Relaxed structures: BaP3

In BaP3, one Ba atom in 8 was replaced by K or Sr. All runs used one cell of 32 atoms, in which the atoms and the lattice relaxed.

K substituting for Ba in BaP3 (P21/c), 1 in 8, relaxed in r2SCAN:
32
Lattice="4.4551 0.0041 7.9946 -6.4992 7.6974 -0.0426 -6.6187 -7.7994 0.0161" pbc="T T T"
P -5.282 5.872 0.245
P -5.369 -1.794 0.337
P -9.635 0.931 0.451
P -3.098 0.998 0.46
P -4.941 -3.581 1.492
P -4.893 4.136 1.478
Ba -8.24 -3.078 1.583
Ba -1.689 -2.969 1.598
K -5.973 -6.958 2.378
Ba -5.928 0.841 2.403
P -9.175 0.231 2.475
P -2.67 0.3 2.488
P -4.508 -2.907 3.548
P -4.475 4.841 3.548
P -8.779 2.032 3.622
P -2.247 2.101 3.626
P -6.436 -2.174 4.337
P -4.228 -4.953 4.419
P 0.113 -2.179 4.434
P -4.181 2.804 4.426
P -6.014 -0.384 5.498
P 0.536 -0.319 5.489
Ba -2.712 6.859 5.519
Ba -2.729 -0.921 5.559
Ba -0.394 2.925 6.334
Ba -6.971 2.882 6.432
P -3.774 -4.228 6.465
P -3.713 3.499 6.476
P -5.543 -1.094 7.526
P 0.985 -1.01 7.53
P -3.271 1.711 7.633
P -3.37 -5.98 7.682

K substituting for Ba in BaP3 (P21/c), 1 in 8, relaxed in PBEsol:
32
Lattice="4.3684 0.012 7.8992 -6.3713 7.5413 -0.0352 -6.5072 -7.6571 0.0177" pbc="T T T"
P -5.195 5.734 0.212
P -5.297 -1.788 0.308
P -9.472 0.929 0.462
P -3.061 0.993 0.47
P -4.777 3.998 1.447
P -4.837 -3.571 1.463
Ba -8.083 -3.027 1.577
Ba -1.642 -2.913 1.582
K -5.882 -6.85 2.336
Ba -5.825 0.812 2.37
P -9.017 0.174 2.465
P -2.626 0.24 2.477
P -4.412 -2.841 3.496
P -4.378 4.76 3.495
P -8.588 1.975 3.608
P -2.192 2.039 3.618
P -6.344 -2.116 4.267
P -4.171 -4.876 4.382
P 0.078 -2.133 4.375
P -4.132 2.734 4.39
P -5.901 -0.331 5.43
P 0.53 -0.264 5.408
Ba -2.683 -0.902 5.509
Ba -2.647 6.728 5.466
Ba -0.396 2.874 6.263
Ba -0.497 -4.725 6.394
P -3.739 -4.094 6.408
P -3.669 3.485 6.416
P -5.418 -1.091 7.439
P 0.975 -1.001 7.429
P -3.303 -5.853 7.612
P -3.187 1.698 7.568

Sr substituting for Ba in BaP3 (P21/c), 1 in 8, relaxed in r2SCAN:
32
Lattice="4.3958 0.005 7.9279 -6.4998 7.8017 0.0076 -6.5176 -7.8167 0.0076" pbc="T T T"
P -5.312 -1.789 0.339
P -9.659 1.022 0.434
P -5.32 6.093 0.401
P -3.104 1.02 0.455
P -4.887 -3.594 1.484
P -4.889 4.253 1.486
Ba -8.157 -3.051 1.558
Ba -8.156 4.776 1.571
Ba -5.913 0.847 2.415
Sr 0.603 0.802 2.444
P -9.259 0.318 2.489
P -2.596 0.328 2.487
P -4.455 -2.897 3.531
P -4.416 4.918 3.536
P -8.776 2.1 3.635
P -2.202 2.136 3.626
P -6.379 -2.136 4.306
P 0.161 -2.097 4.284
P -4.203 -4.95 4.376
P -4.145 2.872 4.401
P -5.95 -0.333 5.448
P 0.571 -0.306 5.446
Ba -9.213 -0.883 5.544
Ba -2.708 -0.881 5.533
Ba -0.477 -4.78 6.366
P -3.761 -4.255 6.438
Ba -0.468 3.021 6.371
P -3.735 3.572 6.455
P -5.521 -1.014 7.502
P 1.007 -1.012 7.497
P -3.306 -6.034 7.617
P -3.321 1.774 7.612

Sr substituting for Ba in BaP3 (P21/c), 1 in 8, relaxed in PBEsol:
32
Lattice="4.3274 0.0054 7.845 -6.3893 7.6313 0.0027 -6.405 -7.6446 0.0009" pbc="T T T"
P -5.24 -1.788 0.307
P -9.516 1.018 0.426
P -5.243 5.931 0.364
P -3.081 1.016 0.456
P -4.785 -3.584 1.464
Ba -8.003 -2.979 1.543
P -4.788 4.104 1.465
Ba -8.001 4.674 1.56
Ba -5.823 0.826 2.373
Sr 0.575 0.808 2.387
P -9.116 0.254 2.456
P -2.573 0.267 2.463
P -4.349 -2.817 3.482
P -4.31 4.835 3.488
P -8.603 2.027 3.61
P -2.144 2.065 3.611
P -6.282 -2.065 4.227
P 0.151 -2.009 4.205
P -4.147 -4.864 4.334
P -4.093 2.794 4.36
P -5.827 -0.269 5.375
P 0.583 -0.235 5.394
Ba -9.038 -0.862 5.486
Ba -2.641 -0.86 5.479
Ba -0.475 -4.673 6.279
Ba -0.47 2.962 6.297
P -3.703 -4.111 6.37
P -3.683 3.554 6.388
P -5.392 -1.012 7.401
P 1.017 -1.014 7.414
P -3.227 -5.881 7.56
P -3.24 1.764 7.552
